Computed properties of Cu6CSe (P-6m2)

This crystal was modelled from Na6CTe (P-6m2; itself made from Na3Sb by substitution) by replacing Te by Se, then replacing Na by Cu.

How was it computed?
PBEsol: plane-wave DFT (Quantum ESPRESSO), gave the structure
PET-MAD-S 1.6: machine-learned potential, relaxed for itself

Computing times, on virtual CPUs of a shared server
Method | k-points | One run
PBEsol (Quantum ESPRESSO) | 10×10×5 | 2.4 min on 4 CPUs
r2SCAN (VASP) | 10×10×5 | not given
PET-MAD-S 1.6 | n/a | under 1 s on 1 CPU
One run is the wall time to compute the 8-atom cell from scratch, at fixed geometry with those k-points, plus any analysis of its bands, orbitals and charges, which differs between methods.

A machine-learned potential finds that this structure, once disturbed, distorts and gains at least 252 meV per atom. The density of states is a broadened average over interpolated bands, and can be 20% or more from the value at the Fermi level itself. The formation energy's elemental references include diamond-cubic C.

What does the calculation predict?
Method | Formation energy (eV/atom) | Volume per atom (Å³) | Density of states at E_F (states/eV per atom)
PBEsol | 0.554 | 12.35 | 0.21
PET-MAD-S 1.6 | 0.536 | 12.84 | n/a

It has no band gap in PBEsol.

What is known of its stability?
At 0 K, PET-MAD-S 1.6 finds it unstable, with imaginary vibration at the zone centre (down to 292i cm⁻¹). In PBEsol it is unstable against its elements.

Where are the atoms?
data_Cu6CSe
_symmetry_space_group_name_H-M 'P-6m2'
_symmetry_Int_Tables_number 187
_cell_length_a 3.99
_cell_length_b 3.99
_cell_length_c 7.167
_cell_angle_alpha 90
_cell_angle_beta 90
_cell_angle_gamma 120
loop_
_atom_site_label
_atom_site_fract_x
_atom_site_fract_y
_atom_site_fract_z
C1 0.6667 0.3333 0.5
Cu1 0.3333 0.6667 0.3383
Cu2 0.6667 0.3333 0.2345
Cu3 0 0 0
Cu4 0 0 0.5
Se1 0.3333 0.6667 0